Relaxed structures: ScPS4

In a sheet of ScPS4, one Sc atom in 6 was replaced by Ti, Sn or Pb. All runs used one cell of 36 atoms, in which the atoms and the in-plane lattice relaxed.

Ti substituting for Sc in a sheet of ScPS4, 1 in 6, spin-polarized, relaxed in HSE06:
36
Lattice="11.4241 6.3945 0 -7.2316 6.4535 0 0 0 17.9303" pbc="T T F"
S 3.274 1.85 6.542
S 8.49 8.227 6.549
S 2.262 8.253 6.524
S -6.74 6.447 7.267
S -0.518 6.352 7.276
S 5.711 6.357 7.267
S 0.266 3.094 7.639
S -0.75 9.468 7.573
S 5.462 9.465 7.555
P 1.679 1.607 7.726
P 0.654 7.989 7.687
P 6.876 7.996 7.709
S -3.322 5.116 8.292
S 2.839 5.109 8.282
S 9.097 5.097 8.321
Sc -2.485 7.702 8.532
Sc 3.722 7.691 8.529
Sc 9.942 7.699 8.578
Ti 0.498 5.167 9.347
Sc 6.679 5.138 9.415
Sc -5.738 5.174 9.393
S 1.301 7.683 9.615
S 7.508 7.742 9.646
S -4.896 7.751 9.643
P 3.498 4.829 10.204
P -2.646 4.861 10.212
P 2.523 11.266 10.241
S 4.924 3.369 10.349
S -1.223 3.41 10.353
S 3.936 9.793 10.356
S -1.435 6.469 10.639
S 10.923 6.439 10.701
S 4.658 6.458 10.685
S 1.832 4.542 11.298
S -4.252 4.648 11.394
S 0.914 11.006 11.408

Ti substituting for Sc in a sheet of ScPS4, 1 in 6, spin-polarized, relaxed in PBEsol:
36
Lattice="11.2882 6.2882 0 -7.1364 6.3303 0 0 0 17.9303" pbc="T T F"
S 3.265 1.857 6.546
S 2.284 8.14 6.53
S 8.422 8.092 6.545
S -0.511 6.205 7.297
S 5.618 6.234 7.262
S -6.678 6.333 7.259
S -0.756 9.347 7.542
S 5.377 9.354 7.519
P 1.668 1.607 7.737
S 0.23 3.105 7.655
P 0.664 7.866 7.687
P 6.797 7.875 7.704
S -3.269 4.998 8.276
S 2.79 5.012 8.27
S 1.864 11.33 8.306
Sc -2.433 7.568 8.539
Sc 3.694 7.57 8.546
Sc 9.829 7.581 8.597
Ti 0.471 5.053 9.337
Sc 6.591 5.032 9.395
Sc -5.677 5.06 9.367
S 1.286 7.547 9.633
S -4.825 7.61 9.662
S 7.41 7.631 9.658
P 3.463 4.72 10.195
P -2.62 4.76 10.216
P 2.502 11.046 10.242
S 4.897 3.249 10.363
S -1.176 3.312 10.386
S 3.922 9.563 10.382
S -1.367 6.355 10.636
S 10.821 6.342 10.705
S 4.634 6.35 10.688
S 1.759 4.409 11.26
S -4.235 4.565 11.397
S 0.884 10.783 11.405

Ti substituting for Sc in a sheet of ScPS4, 1 in 6, spin-polarized, relaxed in r2SCAN:
36
Lattice="11.4287 6.4246 0 -7.2009 6.4238 0 0 0 17.9303" pbc="T T F"
S 3.275 1.863 6.536
S 8.504 8.245 6.539
S 2.288 8.256 6.516
S -0.495 6.345 7.274
S -6.71 6.427 7.256
S 5.722 6.374 7.257
S -0.731 9.477 7.547
S 5.473 9.495 7.531
S 0.262 3.115 7.63
P 1.679 1.621 7.723
P 0.675 7.994 7.678
P 6.887 8.019 7.7
S -3.292 5.086 8.291
S 2.857 5.104 8.282
S 1.911 11.53 8.319
Sc -2.453 7.694 8.534
Sc 3.744 7.706 8.532
Sc 9.952 7.732 8.581
Ti 0.512 5.154 9.345
Sc -5.715 5.141 9.388
Sc 6.685 5.142 9.409
S 2.329 1.313 9.645
S 1.316 7.694 9.615
S 7.513 7.772 9.645
P -2.624 4.839 10.22
P 3.517 4.826 10.209
P 2.561 11.253 10.247
S -1.202 3.382 10.38
S 4.942 3.357 10.368
S 3.974 9.774 10.379
S -1.411 6.452 10.65
S 4.675 6.462 10.693
S 10.927 6.464 10.709
S 1.84 4.537 11.298
S -4.234 4.633 11.403
S 0.948 10.995 11.415

Sn substituting for Sc in a sheet of ScPS4, 1 in 6, spin-polarized, relaxed in HSE06:
36
Lattice="11.5273 6.488 0 -7.2669 6.4936 0 0 0 17.9303" pbc="T T F"
S -3.965 8.292 6.516
S 2.283 8.309 6.535
S 8.545 8.327 6.503
S -6.739 6.381 7.228
S -0.533 6.501 7.285
S 5.767 6.452 7.253
S 0.248 2.991 7.469
S -0.751 9.58 7.567
S 5.538 9.551 7.591
P 1.667 1.551 7.651
P 0.677 8.12 7.72
P 6.951 8.076 7.691
S -3.341 5.183 8.3
S 2.99 5.178 8.335
S 1.923 11.629 8.28
Sc 10.045 7.74 8.472
Sc 3.777 7.792 8.544
Sc -2.522 7.802 8.558
Sc -5.78 5.208 9.386
Sc 6.771 5.204 9.375
Sn 0.488 5.209 9.478
S 2.306 1.342 9.595
S 7.633 7.79 9.602
S 1.363 7.912 9.641
P -2.723 4.89 10.229
P 2.578 11.394 10.211
P 3.647 4.918 10.268
S -1.341 3.374 10.375
S 5.036 3.431 10.397
S 3.999 9.931 10.358
S 11.013 6.541 10.635
S -1.64 6.564 10.749
S 4.807 6.558 10.684
S -4.336 4.597 11.381
S 8.241 4.677 11.388
S 2.064 4.67 11.496

Sn substituting for Sc in a sheet of ScPS4, 1 in 6, spin-polarized, relaxed in PBEsol:
36
Lattice="11.3919 6.4084 0 -7.1392 6.3393 0 0 0 17.9303" pbc="T T F"
S -3.845 8.129 6.51
S 2.313 8.15 6.531
S 8.483 8.223 6.504
S -6.653 6.239 7.219
S -0.544 6.373 7.277
S 5.678 6.351 7.25
S 0.222 3.007 7.428
S -0.734 9.457 7.518
P 1.649 1.557 7.641
S 5.458 9.459 7.561
P 0.694 7.983 7.712
P 6.878 7.975 7.69
S -3.268 5.065 8.278
S 3.014 5.07 8.328
S 1.963 11.387 8.277
Sc 9.936 7.654 8.498
Sc -2.449 7.677 8.584
Sc 3.762 7.68 8.574
Sc -5.692 5.071 9.369
Sn 0.505 5.062 9.429
Sc 6.688 5.105 9.355
S 2.256 1.364 9.605
S 7.537 7.686 9.617
S 1.358 7.786 9.65
P -2.665 4.758 10.217
P 2.59 11.164 10.227
P 3.634 4.809 10.289
S -1.291 3.215 10.389
S 5.029 3.313 10.444
S 4.017 9.693 10.408
S 10.913 6.467 10.646
S -1.56 6.425 10.744
S 4.806 6.453 10.698
S -4.282 4.474 11.375
S 8.113 4.616 11.399
S 2.039 4.562 11.505

Sn substituting for Sc in a sheet of ScPS4, 1 in 6, spin-polarized, relaxed in r2SCAN:
36
Lattice="11.5314 6.5334 0 -7.216 6.444 0 0 0 17.9303" pbc="T T F"
S -3.914 8.257 6.505
S 2.32 8.299 6.523
S 8.565 8.355 6.498
S -6.695 6.353 7.221
S 5.785 6.476 7.243
S -0.504 6.496 7.265
S 0.243 3.021 7.441
S -0.715 9.588 7.534
P 1.666 1.575 7.642
S 5.55 9.589 7.561
P 0.709 8.118 7.707
P 6.964 8.11 7.683
S -3.297 5.139 8.3
S 3.033 5.162 8.333
S 1.992 11.605 8.288
Sc 10.054 7.796 8.49
Sc -2.474 7.791 8.565
Sc 3.805 7.807 8.551
Sc -5.743 5.155 9.38
Sn 0.519 5.167 9.448
Sc 6.78 5.215 9.372
S 2.294 1.378 9.595
S 7.632 7.834 9.605
S 1.384 7.915 9.635
P -2.685 4.853 10.236
P 2.638 11.374 10.228
P 3.674 4.909 10.281
S -1.31 3.322 10.403
S 5.065 3.418 10.428
S 4.056 9.902 10.39
S -1.59 6.528 10.75
S 4.829 6.559 10.697
S 11.023 6.576 10.651
S -4.301 4.577 11.392
S 8.245 4.715 11.404
S 2.083 4.663 11.5

Pb substituting for Sc in a sheet of ScPS4, 1 in 6, spin-polarized, relaxed in HSE06:
36
Lattice="11.6114 6.5346 0 -7.2896 6.4858 0 0 0 17.9303" pbc="T T F"
S -3.969 8.302 6.534
S 2.308 8.285 6.529
S 8.601 8.384 6.48
S -6.743 6.368 7.208
S 5.831 6.494 7.232
S -0.537 6.542 7.314
S 0.231 2.973 7.429
S -0.728 9.595 7.546
P 1.673 1.553 7.645
S 5.592 9.587 7.598
P 0.712 8.145 7.739
P 7.011 8.117 7.675
S -3.361 5.208 8.31
S 1.98 11.644 8.253
S 3.107 5.193 8.352
Sc 10.109 7.762 8.429
Sc 3.821 7.822 8.544
Sc -2.527 7.826 8.598
Sc 6.844 5.23 9.342
Sc -5.815 5.204 9.377
Pb 0.502 5.125 9.496
S 2.294 1.374 9.596
S 7.712 7.813 9.576
S 1.416 7.982 9.644
P -2.778 4.907 10.249
P 2.628 11.432 10.191
P 3.755 4.947 10.286
S -1.434 3.346 10.412
S 5.139 3.453 10.42
S 4.052 9.975 10.355
S 11.081 6.596 10.601
S 4.911 6.598 10.671
S -1.752 6.589 10.808
S -4.406 4.56 11.371
S 8.313 4.74 11.369
S 2.217 4.697 11.567

Pb substituting for Sc in a sheet of ScPS4, 1 in 6, spin-polarized, relaxed in PBEsol:
36
Lattice="11.4711 6.4465 0 -7.1576 6.321 0 0 0 17.9303" pbc="T T F"
S -3.847 8.123 6.517
S 2.337 8.094 6.529
S 8.531 8.277 6.481
S -6.654 6.21 7.196
S 5.737 6.386 7.234
S -0.572 6.414 7.291
S 0.205 2.988 7.365
S -0.707 9.475 7.482
P 1.647 1.563 7.619
S 5.502 9.479 7.58
P 0.712 7.989 7.713
P 6.935 8.007 7.677
S -3.295 5.087 8.278
S 2.022 11.38 8.251
S 3.145 5.066 8.371
Sc 10.006 7.676 8.45
Sc -2.455 7.698 8.614
Sc 3.799 7.692 8.586
Sc 6.757 5.116 9.319
Sc -5.726 5.063 9.361
Pb 0.535 5.009 9.483
S 2.236 1.407 9.592
S 7.62 7.695 9.591
S 1.39 7.84 9.647
P -2.717 4.752 10.22
P 2.638 11.185 10.21
P 3.753 4.825 10.337
S -1.377 3.168 10.4
S 4.064 9.718 10.414
S 5.148 3.322 10.477
S 10.977 6.515 10.613
S 4.926 6.485 10.691
S -1.683 6.43 10.801
S -4.346 4.41 11.352
S 8.18 4.676 11.382
S 2.222 4.593 11.618

Pb substituting for Sc in a sheet of ScPS4, 1 in 6, spin-polarized, relaxed in r2SCAN:
36
Lattice="11.6173 6.5814 0 -7.2346 6.4281 0 0 0 17.9303" pbc="T T F"
S -3.913 8.256 6.518
S 2.347 8.264 6.519
S 8.622 8.414 6.476
S -6.694 6.328 7.201
S 5.853 6.517 7.223
S -0.518 6.541 7.287
S 0.226 2.999 7.385
S -0.687 9.606 7.506
P 1.669 1.577 7.628
S 5.603 9.622 7.57
P 0.74 8.138 7.72
P 7.026 8.15 7.668
S -3.318 5.16 8.307
S 2.056 11.611 8.262
S 3.161 5.172 8.36
Sc 10.124 7.823 8.447
Sc -2.478 7.813 8.603
Sc 3.849 7.83 8.555
Sc 6.856 5.24 9.34
Sc -5.776 5.141 9.371
Pb 0.54 5.089 9.476
S 2.277 1.419 9.589
S 7.715 7.856 9.579
S 1.43 7.979 9.637
P 2.693 11.404 10.21
P -2.738 4.86 10.251
P 3.791 4.934 10.311
S -1.4 3.285 10.431
S 4.11 9.937 10.393
S 5.18 3.437 10.454
S 11.096 6.63 10.617
S 4.943 6.597 10.687
S -1.707 6.542 10.811
S -4.368 4.525 11.378
S 8.32 4.783 11.387
S 2.255 4.691 11.591
